Crystal record: La2Co3AuSi4 (P-4m2)

La2Co3AuSi4 was derived from La2Mn3AuSi4 (P-4m2; itself made from La2CuMn3Ge4 by substitution) by replacing Mn by Co.

Our DFT code relaxed the cell in LDA, with our DFT code's soft PAW datasets, plane waves to 420 eV, Gaussian smearing of 0.1 eV. That geometry also served for PBE (VASP). A copy was also relaxed with the machine-learned potential SevenNet-0 and r2SCAN (our DFT code).

Computing times, on virtual CPUs of a shared Intel Xeon (Granite Rapids) server
Method | k-points | One run
LDA (our DFT code) | 8×8×3 | 83 s on 8 CPUs
PBE (VASP) | 8×8×3 | not given
r2SCAN (our DFT code) | 8×8×3 | 70 s on 8 CPUs
SevenNet-0 | n/a | under 1 s on 1 CPU
One run is the wall time to compute the 10-atom cell from scratch, at fixed geometry with those k-points, plus any analysis of its bands, orbitals and charges, which differs between methods.

The density of states is a broadened average over interpolated bands, and can be 20% or more from the value at the Fermi level itself. The spins were started parallel, and another order may lie lower.

The crystal is tetragonal (P-4m2). Its primitive cell in POSCAR format:
La2Co3AuSi4
1.0
-4.0125 -0.0008 0
0.0008 -4.0125 0
0 0 9.9622
Si Co La Au
4 3 2 1
Direct
0.5 0 0.8657
0 0.5 0.3913
0 0.5 0.1343
0.5 0 0.6087
0 0 0.5
0 0 0
0.5 0.5 0.5
0 0.5 0.7389
0.5 0 0.2611
0.5 0.5 0

Property | Method and value
Formation energy (eV/atom) | LDA gives −0.716, SevenNet-0 gives −0.679
Spin moment per atom (μB) | LDA gives 0.18, r2SCAN gives 0.33, PBE gives 0.22
Volume per atom (Å³) | LDA gives 16.04, SevenNet-0 gives 16.94
Bulk modulus (GPa) | SevenNet-0 gives 119
Density of states at E_F (states/eV per atom) | LDA gives 0.80, r2SCAN gives 0.46, PBE gives 0.65

It has no band gap in LDA.

At 0 K, SevenNet-0 finds no imaginary vibration in a supercell of 40 atoms.